Crystal record: TiVAl2 (I4/mmm)

The starting structure is a calculated one from the Alexandria database (agm005683897).

The geometry is from r2SCAN (our DFT code, 500 eV cutoff) under symmetry constraints. Values from the hybrid HSE06 (our DFT code) follow a separate relaxation.

Computing times, on virtual CPUs of a shared Intel Xeon server
Method | k-points | One run
r2SCAN (our DFT code) | 14×14×14 | 72 s on 1 CPU
OFR2 (VASP) | 14×14×14 | not given
MS2 (GPAW) | 14×14×14 | not given
HISS (our DFT code) | 11×11×11 | 63 s on 6 CPUs
HSE06 (our DFT code) | 11×11×11 | 64 s on 6 CPUs
One run is the wall time to compute the 4-atom cell from scratch, at fixed geometry with those k-points, plus any analysis of its bands, orbitals and charges, which differs between methods.

The plasma energy is the unscreened one, from the bands' slopes on the Fermi surface, which was sampled on a fine grid of its own, and not on the k-mesh. It is not the plasmon's energy, which is shifted by transitions between bands. Among metals that have been measured, Drude fits to optical data mostly come within 10% of such values for simple and noble metals. They are up to about 40% lower for transition metals and their compounds, and lower still for strongly correlated ones. The mean over directions is a root mean square. The resistivity is only the part that phonons cause in a perfect, ordered crystal, by the Boltzmann equation with harmonic phonons and no thermal expansion. In tests, half of 74 compounds measured 1.1 to 2 times r2SCAN's value, or 1.2 to 2.1 times PBEsol's, in part from their defects. A quarter measured more, carbides often several times as much, and a few about a third less than was computed. The mean over directions is the inverse of the mean conductivity, and is near a polycrystal's value. HSE06 tends to make a metal's bands too wide and its moments too large, so a GGA is often nearer to measurement.

The crystal is tetragonal (I4/mmm). Its primitive cell in extended XYZ format, in Å:
4
Lattice="-1.9373 1.9373 4.0022 1.9373 -1.9373 4.0022 1.9373 1.9373 -4.0022" pbc="T T T"
Al 0 1.937 2.001
Al 1.937 0 2.001
Ti 0 0 0
V 0 0 4.002

Property | r2SCAN | HSE06
Formation energy (eV/atom) | −0.373 | −0.403
Volume per atom (Å³) | 15.02 | 14.94
Resistivity from phonons at 300 K (mean over directions), in μΩ cm | 19.0 | n/a
Drude plasma energy (mean over directions), in eV | 4.40 | n/a

It has no band gap in r2SCAN, and the states at the Fermi level are mainly Ti d and V d. It has none in HISS or HSE06 either.

At 0 K, r2SCAN finds no imaginary vibration in a supercell of 500 atoms.